Relaxed structures: HfSi

Films of HfSi with (100) faces were cut to different thicknesses. Each has the bulk's composition, and bare surfaces. The in-plane lattice was held at the bulk's, and all atoms relaxed.

The (100) surface of HfSi (Pnma), 6.8 Å film, relaxed in PBEsol (GPAW):
8
Lattice="3.7661 0 0 0 5.2117 0 0 0 18.8085" pbc="T T F"
Hf 0.942 0.605 6.804
Si 0.942 3.267 7.21
Si 2.825 1.958 7.979
Hf 2.825 4.593 8.915
Hf 0.942 1.987 9.893
Si 0.942 4.564 10.83
Si 2.825 0.661 11.598
Hf 2.825 3.211 12.005

The (100) surface of HfSi (Pnma), 10.2 Å film, relaxed in PBEsol (GPAW):
12
Lattice="3.7661 0 0 0 5.2117 0 0 0 22.2208" pbc="T T F"
Hf 0.942 0.574 6.796
Si 0.942 3.233 7.205
Si 2.825 1.912 7.971
Hf 2.825 4.561 8.894
Hf 0.942 1.95 9.893
Si 0.942 4.492 10.82
Si 2.825 0.72 11.401
Hf 2.825 3.262 12.328
Hf 0.942 0.651 13.326
Si 0.942 3.3 14.25
Si 2.825 1.978 15.016
Hf 2.825 4.637 15.425

The (100) surface of HfSi (Pnma), 13.6 Å film, relaxed in PBEsol (GPAW):
16
Lattice="3.7661 0 0 0 5.2117 0 0 0 25.6331" pbc="T T F"
Hf 0.942 0.598 6.792
Si 0.942 3.259 7.205
Si 2.825 1.937 7.967
Hf 2.825 4.585 8.886
Hf 0.942 1.96 9.895
Si 0.942 4.5 10.807
Si 2.825 0.735 11.397
Hf 2.825 3.273 12.302
Hf 0.942 0.667 13.331
Si 0.942 3.341 14.236
Si 2.825 1.894 14.826
Hf 2.825 4.566 15.738
Hf 0.942 1.979 16.747
Si 0.942 4.543 17.666
Si 2.825 0.653 18.429
Hf 2.825 3.204 18.841
